Relaxed structures: Y6BiO12

A uniaxial stress strained Y6BiO12 along [0001]. Positive strain is tensile. Indices refer to the conventional cell of the ordered crystal (R-3). The atoms and the rest of the lattice relaxed, so that the only stress is the imposed one.

Y6BiO12 (R-3), relaxed in HISS:
{"group": "R-3", "cell": {"a": 9.853, "c": 9.291}, "sites": [["Bi", "3a", 0, 0, 0], ["O", "18f", 0.0348, 0.8127, 0.3998], ["O", "18f", 0.0408, 0.8419, 0.889], ["Y", "18f", 0.046, 0.7892, 0.6489]]}

Y6BiO12 (R-3), -0.8% uniaxial strain along [0001], relaxed in r2SCAN:
{"group": "R-3", "cell": {"a": 9.931, "c": 9.267}, "sites": [["Bi", "3a", 0, 0, 0], ["O", "18f", 0.0343, 0.8131, 0.3986], ["O", "18f", 0.0416, 0.8398, 0.8886], ["Y", "18f", 0.0456, 0.7888, 0.6481]]}

Y6BiO12 (R-3), -0.8% uniaxial strain along [0001], relaxed in PBEsol:
{"group": "R-3", "cell": {"a": 9.882, "c": 9.215}, "sites": [["Bi", "3a", 0, 0, 0], ["O", "18f", 0.0346, 0.8134, 0.3987], ["O", "18f", 0.0426, 0.8387, 0.8886], ["Y", "18f", 0.0455, 0.7885, 0.6475]]}

Y6BiO12 (R-3), -0.8% uniaxial strain along [0001], relaxed in r2SCAN+SOC:
{"group": "R-3", "cell": {"a": 9.93, "c": 9.267}, "sites": [["Bi", "3a", 0, 0, 0], ["O", "18f", 0.0343, 0.8131, 0.3986], ["O", "18f", 0.0417, 0.8399, 0.8886], ["Y", "18f", 0.0456, 0.7888, 0.6481]]}

Y6BiO12 (R-3), -0.8% uniaxial strain along [0001], relaxed in HSE06:
{"group": "R-3", "cell": {"a": 9.903, "c": 9.246}, "sites": [["Bi", "3a", 0, 0, 0], ["O", "18f", 0.0343, 0.813, 0.3989], ["O", "18f", 0.0405, 0.8402, 0.8887], ["Y", "18f", 0.0456, 0.7888, 0.6483]]}

Y6BiO12 (R-3), -0.8% uniaxial strain along [0001], relaxed in HISS:
{"group": "R-3", "cell": {"a": 9.874, "c": 9.217}, "sites": [["Bi", "3a", 0, 0, 0], ["O", "18f", 0.0348, 0.8127, 0.3991], ["O", "18f", 0.0409, 0.8419, 0.8891], ["Y", "18f", 0.0463, 0.7892, 0.6488]]}

Y6BiO12 (R-3), -1.6% uniaxial strain along [0001], relaxed in r2SCAN:
{"group": "R-3", "cell": {"a": 9.953, "c": 9.192}, "sites": [["Bi", "3a", 0, 0, 0], ["O", "18f", 0.0343, 0.8132, 0.3979], ["O", "18f", 0.0417, 0.8399, 0.8888], ["Y", "18f", 0.0459, 0.7888, 0.648]]}

Y6BiO12 (R-3), -1.6% uniaxial strain along [0001], relaxed in PBEsol:
{"group": "R-3", "cell": {"a": 9.903, "c": 9.141}, "sites": [["Bi", "3a", 0, 0, 0], ["O", "18f", 0.0346, 0.8135, 0.3979], ["O", "18f", 0.0427, 0.8387, 0.8889], ["Y", "18f", 0.0457, 0.7885, 0.6474]]}

Y6BiO12 (R-3), -1.6% uniaxial strain along [0001], relaxed in r2SCAN+SOC:
{"group": "R-3", "cell": {"a": 9.952, "c": 9.193}, "sites": [["Bi", "3a", 0, 0, 0], ["O", "18f", 0.0343, 0.8132, 0.3979], ["O", "18f", 0.0418, 0.8399, 0.8889], ["Y", "18f", 0.0459, 0.7888, 0.648]]}

Y6BiO12 (R-3), -1.6% uniaxial strain along [0001], relaxed in HSE06:
{"group": "R-3", "cell": {"a": 9.925, "c": 9.171}, "sites": [["Bi", "3a", 0, 0, 0], ["O", "18f", 0.0343, 0.813, 0.3982], ["O", "18f", 0.0406, 0.8403, 0.8889], ["Y", "18f", 0.0458, 0.7889, 0.6482]]}

Y6BiO12 (R-3), -1.6% uniaxial strain along [0001], relaxed in HISS:
{"group": "R-3", "cell": {"a": 9.895, "c": 9.143}, "sites": [["Bi", "3a", 0, 0, 0], ["O", "18f", 0.0348, 0.8128, 0.3983], ["O", "18f", 0.041, 0.842, 0.8893], ["Y", "18f", 0.0465, 0.7892, 0.6487]]}

Y6BiO12 (R-3), -2.4% uniaxial strain along [0001], relaxed in r2SCAN:
{"group": "R-3", "cell": {"a": 9.975, "c": 9.117}, "sites": [["Bi", "3a", 0, 0, 0], ["O", "18f", 0.0343, 0.8133, 0.397], ["O", "18f", 0.0418, 0.8399, 0.8891], ["Y", "18f", 0.0461, 0.7888, 0.6479]]}

Y6BiO12 (R-3), -2.4% uniaxial strain along [0001], relaxed in PBEsol:
{"group": "R-3", "cell": {"a": 9.926, "c": 9.066}, "sites": [["Bi", "3a", 0, 0, 0], ["O", "18f", 0.0346, 0.8137, 0.397], ["O", "18f", 0.0428, 0.8387, 0.8893], ["Y", "18f", 0.046, 0.7885, 0.6473]]}

Y6BiO12 (R-3), -2.4% uniaxial strain along [0001], relaxed in r2SCAN+SOC:
{"group": "R-3", "cell": {"a": 9.974, "c": 9.118}, "sites": [["Bi", "3a", 0, 0, 0], ["O", "18f", 0.0343, 0.8133, 0.3971], ["O", "18f", 0.0419, 0.84, 0.8892], ["Y", "18f", 0.0461, 0.7889, 0.6478]]}

Y6BiO12 (R-3), -2.4% uniaxial strain along [0001], relaxed in HSE06:
{"group": "R-3", "cell": {"a": 9.946, "c": 9.097}, "sites": [["Bi", "3a", 0, 0, 0], ["O", "18f", 0.0343, 0.8131, 0.3974], ["O", "18f", 0.0407, 0.8404, 0.8891], ["Y", "18f", 0.0461, 0.7889, 0.6481]]}

Y6BiO12 (R-3), -2.4% uniaxial strain along [0001], relaxed in HISS:
{"group": "R-3", "cell": {"a": 9.916, "c": 9.068}, "sites": [["Bi", "3a", 0, 0, 0], ["O", "18f", 0.0348, 0.8129, 0.3975], ["O", "18f", 0.0411, 0.842, 0.8895], ["Y", "18f", 0.0468, 0.7893, 0.6485]]}

Y6BiO12 (R-3), -2.4% uniaxial strain along [0001], other dimensions held, relaxed in r2SCAN:
{"group": "R-3", "cell": {"a": 9.911, "c": 9.117}, "sites": [["Bi", "3a", 0, 0, 0], ["O", "18f", 0.0347, 0.8138, 0.3973], ["O", "18f", 0.0426, 0.8403, 0.8889], ["Y", "18f", 0.0463, 0.7888, 0.6479]]}

Y6BiO12 (R-3), -2.4% uniaxial strain along [0001], other dimensions held, relaxed in PBEsol:
{"group": "R-3", "cell": {"a": 9.86, "c": 9.066}, "sites": [["Bi", "3a", 0, 0, 0], ["O", "18f", 0.035, 0.8141, 0.3973], ["O", "18f", 0.0436, 0.8391, 0.889], ["Y", "18f", 0.0461, 0.7885, 0.6474]]}

Y6BiO12 (R-3), -2.4% uniaxial strain along [0001], other dimensions held, relaxed in r2SCAN+SOC:
{"group": "R-3", "cell": {"a": 9.91, "c": 9.118}, "sites": [["Bi", "3a", 0, 0, 0], ["O", "18f", 0.0347, 0.8137, 0.3973], ["O", "18f", 0.0427, 0.8403, 0.889], ["Y", "18f", 0.0463, 0.7888, 0.6479]]}

Y6BiO12 (R-3), -2.4% uniaxial strain along [0001], other dimensions held, relaxed in HSE06:
{"group": "R-3", "cell": {"a": 9.883, "c": 9.097}, "sites": [["Bi", "3a", 0, 0, 0], ["O", "18f", 0.0347, 0.8136, 0.3977], ["O", "18f", 0.0416, 0.8407, 0.889], ["Y", "18f", 0.0463, 0.7889, 0.6481]]}

Y6BiO12 (R-3), -2.4% uniaxial strain along [0001], other dimensions held, relaxed in HISS:
{"group": "R-3", "cell": {"a": 9.854, "c": 9.068}, "sites": [["Bi", "3a", 0, 0, 0], ["O", "18f", 0.0352, 0.8134, 0.3977], ["O", "18f", 0.0419, 0.8423, 0.8893], ["Y", "18f", 0.0469, 0.7893, 0.6486]]}
